Relaxed structures: FeCo3Ge

Films of FeCo3Ge with (001) faces were cut to different thicknesses. Each has the bulk's composition, and bare surfaces. Indices refer to the conventional cell of the ordered crystal (Cmcm). The in-plane lattice was held at the bulk's, and all atoms relaxed.

The (001) surface of FeCo3Ge (Cmcm), 4.0 Å film, spin-polarized, relaxed in r2SCAN:
10
Lattice="4.0035 0 0 -2.0017 7.1357 0 0 0 14.9813" pbc="T T F"
Ge 0 4.971 6.329
Fe 0 2.204 6.453
Co 2.002 0.761 6.612
Co 2.002 3.601 6.571
Co 2.002 6.404 6.596
Co 0 0.732 8.386
Co 0 3.535 8.411
Co 0 6.374 8.369
Fe 2.002 4.932 8.529
Ge 2.002 2.165 8.653

The (001) surface of FeCo3Ge (Cmcm), 4.0 Å film, spin-polarized, relaxed in PBEsol:
10
Lattice="3.9555 0 0 -1.9777 7.0575 0 0 0 14.9813" pbc="T T F"
Ge 0 4.896 6.317
Fe 0 2.126 6.472
Co 1.978 3.543 6.615
Co 1.978 6.31 6.618
Co 1.978 0.771 6.652
Co 0 6.287 8.329
Co 0 0.748 8.363
Co 0 3.514 8.367
Fe 1.978 4.931 8.51
Ge 1.978 2.161 8.665

The (001) surface of FeCo3Ge (Cmcm), 5.9 Å film, spin-polarized, relaxed in r2SCAN:
15
Lattice="4.0035 0 0 -2.0017 7.1357 0 0 0 16.9626" pbc="T T F"
Ge 0 4.987 6.333
Fe 0 2.123 6.502
Co 2.002 3.587 6.51
Co 2.002 6.432 6.547
Co 2.002 0.663 6.616
Co 0 0.694 8.481
Ge 2.002 2.207 8.481
Co 0 3.581 8.481
Fe 2.002 5.003 8.481
Co 0 6.376 8.481
Co 2.002 0.663 10.347
Co 2.002 6.432 10.416
Fe 0 2.123 10.46
Co 2.002 3.587 10.452
Ge 0 4.987 10.63

The (001) surface of FeCo3Ge (Cmcm), 5.9 Å film, spin-polarized, relaxed in PBEsol:
15
Lattice="3.9555 0 0 -1.9777 7.0575 0 0 0 16.9626" pbc="T T F"
Ge 0 4.91 6.33
Fe 0 2.113 6.476
Co 1.978 3.533 6.571
Co 1.978 6.346 6.581
Co 1.978 0.689 6.67
Co 0 0.733 8.481
Ge 1.978 2.178 8.481
Co 0 3.543 8.481
Fe 1.978 4.966 8.481
Co 0 6.255 8.481
Co 1.978 0.689 10.292
Co 1.978 3.533 10.392
Co 1.978 6.346 10.382
Fe 0 2.113 10.486
Ge 0 4.91 10.632

The (001) surface of FeCo3Ge (Cmcm), 7.9 Å film, spin-polarized, relaxed in r2SCAN:
20
Lattice="4.0035 0 0 -2.0017 7.1357 0 0 0 18.9439" pbc="T T F"
Ge 0 5 6.31
Fe 0 2.123 6.485
Co 2.002 3.602 6.512
Co 2.002 0.65 6.592
Co 2.002 6.412 6.553
Co 0 0.711 8.449
Co 0 3.585 8.446
Ge 2.002 2.199 8.46
Fe 2.002 5.01 8.476
Co 0 6.405 8.516
Co 2.002 0.731 10.428
Fe 0 2.126 10.468
Co 2.002 3.551 10.498
Ge 0 4.937 10.484
Co 2.002 6.425 10.495
Co 0 0.723 12.39
Co 0 3.533 12.432
Co 0 6.486 12.352
Fe 2.002 5.012 12.459
Ge 2.002 2.136 12.634
